Relaxed structures: LaB6

In LaB6, every La atom was replaced by Sr, Y or Ce. Each began in the structure of LaB6, and the atoms and the lattice relaxed within its symmetry.

SrB6 (Pm-3m), relaxed in PBE (VASP):
{"group": "Pm-3m", "cell": {"a": 4.199}, "sites": [["B", "6f", 0.2031, 0.5, 0.5], ["Sr", "1a", 0, 0, 0]]}

CeB6 (Pm-3m), spin-polarized, relaxed in LDA (GPAW):
{"group": "Pm-3m", "cell": {"a": 4.058}, "sites": [["B", "6f", 0.1987, 0.5, 0.5], ["Ce", "1a", 0, 0, 0]]}

SrB6 (Pm-3m), held on the lattice of LaB6, relaxed in PBE (VASP):
{"group": "Pm-3m", "cell": {"a": 4.154}, "sites": [["B", "6f", 0.2025, 0.5, 0.5], ["Sr", "1a", 0, 0, 0]]}
